Relaxed structures: Nb3Zn

In Nb3Zn, one Zn atom in 8 was replaced by Ga or Hg. All runs used one cell of 32 atoms, in which the atoms and the lattice relaxed.

Nb3Zn (Pm-3n), relaxed in SOGGA (VASP):
{"group": "Pm-3n", "cell": {"a": 5.09}, "sites": [["Nb", "6d", 0, 0.25, 0.5], ["Zn", "2a", 0, 0, 0]]}

Nb3Zn (Pm-3n), relaxed in r2SCAN+SOC (our DFT code):
{"group": "Pm-3n", "cell": {"a": 5.148}, "sites": [["Nb", "6d", 0, 0.25, 0.5], ["Zn", "2a", 0, 0, 0]]}

Nb3Zn (Pm-3n), relaxed in HSE06 (our DFT code):
{"group": "Pm-3n", "cell": {"a": 5.139}, "sites": [["Nb", "6d", 0, 0.25, 0.5], ["Zn", "2a", 0, 0, 0]]}

Ga substituting for Zn in Nb3Zn (Pm-3n), 1 in 8, relaxed in r2SCAN (our DFT code):
{"group": "Im-3", "cell": {"a": 10.301}, "sites": [["Ga", "2a", 0, 0, 0], ["Nb", "24g", 0, 0.126, 0.2488], ["Nb", "24g", 0, 0.3757, 0.2497], ["Zn", "6b", 0, 0, 0.5], ["Zn", "8c", 0.25, 0.25, 0.25]]}

Ga substituting for Zn in Nb3Zn (Pm-3n), 1 in 8, relaxed in PBEsol (our DFT code):
{"group": "Im-3", "cell": {"a": 10.216}, "sites": [["Ga", "2a", 0, 0, 0], ["Nb", "24g", 0, 0.1259, 0.2488], ["Nb", "24g", 0, 0.3757, 0.2501], ["Zn", "6b", 0, 0, 0.5], ["Zn", "8c", 0.25, 0.25, 0.25]]}

Ga substituting for Zn in Nb3Zn (Pm-3n), 1 in 8, relaxed in SOGGA (VASP):
{"group": "Im-3", "cell": {"a": 10.185}, "sites": [["Ga", "2a", 0, 0, 0], ["Nb", "24g", 0, 0.1259, 0.2489], ["Nb", "24g", 0, 0.3756, 0.2501], ["Zn", "6b", 0, 0, 0.5], ["Zn", "8c", 0.25, 0.25, 0.25]]}

Ga substituting for Zn in Nb3Zn (Pm-3n), 1 in 8, relaxed in r2SCAN+SOC (our DFT code):
{"group": "Im-3", "cell": {"a": 10.3}, "sites": [["Ga", "2a", 0, 0, 0], ["Nb", "24g", 0, 0.1261, 0.2484], ["Nb", "24g", 0, 0.3758, 0.2501], ["Zn", "6b", 0, 0, 0.5], ["Zn", "8c", 0.25, 0.25, 0.25]]}

Ga substituting for Zn in Nb3Zn (Pm-3n), 1 in 8, relaxed in HSE06 (our DFT code):
{"group": "Im-3", "cell": {"a": 10.279}, "sites": [["Ga", "2a", 0, 0, 0], ["Nb", "24g", 0, 0.1264, 0.2476], ["Nb", "24g", 0, 0.3762, 0.25], ["Zn", "6b", 0, 0, 0.5], ["Zn", "8c", 0.25, 0.25, 0.25]]}

Hg substituting for Zn in Nb3Zn (Pm-3n), 1 in 8, relaxed in r2SCAN (our DFT code):
{"group": "Im-3", "cell": {"a": 10.331}, "sites": [["Hg", "2a", 0, 0, 0], ["Nb", "24g", 0, 0.1257, 0.2576], ["Nb", "24g", 0, 0.3746, 0.2472], ["Zn", "6b", 0, 0, 0.5], ["Zn", "8c", 0.25, 0.25, 0.25]]}

Hg substituting for Zn in Nb3Zn (Pm-3n), 1 in 8, relaxed in PBEsol (our DFT code):
{"group": "Im-3", "cell": {"a": 10.246}, "sites": [["Hg", "2a", 0, 0, 0], ["Nb", "24g", 0, 0.1257, 0.2572], ["Nb", "24g", 0, 0.3747, 0.2472], ["Zn", "6b", 0, 0, 0.5], ["Zn", "8c", 0.25, 0.25, 0.25]]}

Hg substituting for Zn in Nb3Zn (Pm-3n), 1 in 8, relaxed in SOGGA (VASP):
{"group": "Im-3", "cell": {"a": 10.215}, "sites": [["Hg", "2a", 0, 0, 0], ["Nb", "24g", 0, 0.1257, 0.257], ["Nb", "24g", 0, 0.3748, 0.2473], ["Zn", "6b", 0, 0, 0.5], ["Zn", "8c", 0.25, 0.25, 0.25]]}

Hg substituting for Zn in Nb3Zn (Pm-3n), 1 in 8, relaxed in r2SCAN+SOC (our DFT code):
{"group": "Im-3", "cell": {"a": 10.329}, "sites": [["Hg", "2a", 0, 0, 0], ["Nb", "24g", 0, 0.1256, 0.2572], ["Nb", "24g", 0, 0.3746, 0.2473], ["Zn", "6b", 0, 0, 0.5], ["Zn", "8c", 0.25, 0.25, 0.25]]}

Hg substituting for Zn in Nb3Zn (Pm-3n), 1 in 8, relaxed in HSE06 (our DFT code):
{"group": "Im-3", "cell": {"a": 10.31}, "sites": [["Hg", "2a", 0, 0, 0], ["Nb", "24g", 0, 0.1254, 0.2581], ["Nb", "24g", 0, 0.374, 0.247], ["Zn", "6b", 0, 0, 0.5], ["Zn", "8c", 0.25, 0.25, 0.25]]}
